Relaxed structures: NbV5W4

Films of NbV5W4 were cut with (110) or (101) faces. Each has the bulk's composition, and bare surfaces. Indices refer to the conventional cell of the ordered crystal (P4/mmm). On the cubic axes of the simpler crystal in which Nb and W aren't told apart, (110) is of the type {110} and (101) is of the type {510}. The in-plane lattice was held at the bulk's, and all atoms relaxed.

The (110) surface of NbV5W4 (P4/mmm), 8.6 Å film, relaxed in r2SCAN:
40
Lattice="15.5061 0 0 0 4.3486 0 0 0 19.4837" pbc="T T F"
Nb 0 2.174 6.494
W 6.234 2.174 6.528
W 9.272 2.174 6.528
V 1.725 0 6.557
V 4.727 0 6.577
V 7.753 0 6.575
V 10.779 0 6.577
V 13.781 0 6.557
W 3.183 2.174 6.552
W 12.323 2.174 6.552
Nb 0 0 8.599
V 1.636 2.174 8.628
V 4.7 2.174 8.644
V 7.753 2.174 8.645
V 10.807 2.174 8.644
V 13.87 2.174 8.628
W 3.143 0 8.652
W 6.223 0 8.655
W 9.283 0 8.655
W 12.363 0 8.652
V 4.7 0 10.84
V 7.753 0 10.839
V 10.807 0 10.84
W 3.143 2.174 10.831
W 6.223 2.174 10.829
W 9.283 2.174 10.829
W 12.363 2.174 10.831
V 1.636 0 10.856
V 13.87 0 10.856
Nb 0 2.174 10.884
W 3.183 0 12.932
W 12.323 0 12.932
V 1.725 2.174 12.927
V 4.727 2.174 12.906
V 7.753 2.174 12.909
V 10.779 2.174 12.906
V 13.781 2.174 12.927
Nb 0 0 12.989
W 6.234 0 12.956
W 9.272 0 12.956

The (110) surface of NbV5W4 (P4/mmm), 8.6 Å film, relaxed in PBEsol:
40
Lattice="15.3836 0 0 0 4.3224 0 0 0 19.4837" pbc="T T F"
Nb 0 2.161 6.481
W 6.181 2.161 6.543
W 9.203 2.161 6.543
V 1.675 0 6.574
V 4.675 0 6.594
V 7.692 0 6.594
V 10.708 0 6.594
V 13.708 0 6.574
W 3.142 2.161 6.566
W 12.242 2.161 6.566
Nb 0 0 8.616
V 1.602 2.161 8.636
V 13.781 2.161 8.636
W 3.11 0 8.661
W 6.17 0 8.662
W 9.214 0 8.662
W 12.274 0 8.661
V 4.652 2.161 8.652
V 7.692 2.161 8.651
V 10.732 2.161 8.652
V 1.602 0 10.848
V 4.652 0 10.832
V 7.692 0 10.832
V 10.732 0 10.832
V 13.781 0 10.848
W 3.11 2.161 10.823
W 6.17 2.161 10.822
W 9.214 2.161 10.822
W 12.274 2.161 10.823
Nb 0 2.161 10.868
W 3.142 0 12.918
W 6.181 0 12.941
W 9.203 0 12.941
W 12.242 0 12.918
V 1.675 2.161 12.909
V 4.675 2.161 12.89
V 7.692 2.161 12.89
V 10.708 2.161 12.89
V 13.708 2.161 12.909
Nb 0 0 13.003

The (101) surface of NbV5W4 (P4/mmm), 12.0 Å film, relaxed in r2SCAN:
40
Lattice="15.8081 0 0 0 3.0749 0 0 0 24.3983" pbc="T T F"
V 1.378 1.537 6.595
W 9.546 0 6.751
W 12.073 0 7.181
V 4.431 1.537 7.242
Nb 15.275 0 7.474
V 7.568 1.537 7.681
W 2.543 0 8.217
V 10.408 1.537 8.53
W 5.624 0 8.796
V 13.363 1.537 8.779
V 0.743 1.537 9.402
W 8.568 0 9.556
V 3.752 1.537 10.035
W 11.619 0 10.217
Nb 14.642 0 10.613
V 6.737 1.537 10.706
W 1.884 0 11.216
V 9.73 1.537 11.426
W 4.91 0 11.838
V 12.734 1.537 11.947
V 0.073 1.537 12.451
W 7.896 0 12.56
V 3.077 1.537 12.973
W 10.922 0 13.182
V 6.07 1.537 13.692
Nb 13.973 0 13.785
W 1.187 0 14.181
V 9.054 1.537 14.364
W 4.239 0 14.843
V 12.063 1.537 14.997
W 7.182 0 15.602
V 15.252 1.537 15.619
V 2.399 1.537 15.868
W 10.264 0 16.181
V 5.239 1.537 16.717
Nb 13.339 0 16.924
W 0.733 0 17.217
V 8.375 1.537 17.156
W 3.26 0 17.647
V 11.428 1.537 17.803

The (101) surface of NbV5W4 (P4/mmm), 12.0 Å film, relaxed in PBEsol:
40
Lattice="15.6843 0 0 0 3.0564 0 0 0 24.3983" pbc="T T F"
V 1.298 1.528 6.631
W 9.412 0 6.763
W 11.945 0 7.199
V 4.344 1.528 7.27
Nb 15.108 0 7.513
V 7.469 1.528 7.692
W 2.482 0 8.248
V 10.294 1.528 8.54
W 5.55 0 8.816
V 13.248 1.528 8.803
V 0.709 1.528 9.426
W 8.477 0 9.564
V 3.696 1.528 10.048
W 11.511 0 10.21
Nb 14.515 0 10.63
V 6.664 1.528 10.711
W 1.857 0 11.236
V 9.646 1.528 11.421
W 4.867 0 11.849
V 12.637 1.528 11.945
W 7.839 0 12.549
V 0.069 1.528 12.454
V 3.06 1.528 12.978
W 10.849 0 13.162
V 6.042 1.528 13.687
Nb 13.876 0 13.768
W 1.195 0 14.189
V 9.01 1.528 14.35
W 4.229 0 14.834
V 11.998 1.528 14.973
W 7.156 0 15.582
V 15.143 1.528 15.595
V 2.412 1.528 15.859
W 10.224 0 16.15
V 5.237 1.528 16.706
Nb 13.282 0 16.885
V 8.362 1.528 17.128
W 0.761 0 17.199
W 3.294 0 17.635
V 11.408 1.528 17.768
